Computed properties of TaVS5 (Pmm2)

This crystal was built from TaVO5 (Pmm2; itself made from Ta2O5 by substitution) by replacing O by S.

How was it computed?
We optimised the atoms and lattice with plane-wave LDA in VASP, keeping the symmetry.

Computing times, on virtual CPUs of a shared server
Method | k-points | One run
LDA (VASP) | 7×4×4 | 3.1 min on 8 CPUs
One run is the wall time to compute the 14-atom cell from scratch, at fixed geometry with those k-points, plus any analysis of its bands, orbitals and charges, which differs between methods.

A machine-learned potential finds that this structure, once disturbed, distorts and gains at least 130 meV per atom. The density of states is a broadened average over interpolated bands, and can be 20% or more from the value at the Fermi level itself. The formation energy's elemental references include the S8 molecule. The spins were started parallel, and another order may lie lower.

Where are the atoms?
The crystal is orthorhombic (Pmm2). Its primitive cell in extended XYZ format, in Å:
14
Lattice="4.5899 0 0 0 8.2016 0 0 0 7.3952" pbc="T T T"
S 2.295 6.032 0.115
S 2.295 2.169 0.115
S 2.295 4.101 4.186
S 2.295 0 3.074
S 0 5.788 2.388
S 0 4.101 6.573
S 0 1.683 5.115
S 0 2.414 2.388
S 0 0 0.667
S 0 6.519 5.115
V 0 6.096 0.163
V 0 2.106 0.163
Ta 0 4.101 4.195
Ta 0 0 3.266

What does the calculation predict?
Formation energy (eV/atom): LDA gives −0.672
Spin moment per atom (μB): LDA gives 0.05
Volume per atom (Å³): LDA gives 19.88
Density of states within 0.4 eV of E_F (states/eV per atom): LDA gives 0.64

It has no band gap in LDA, and the states at the Fermi level are mainly S p and V d.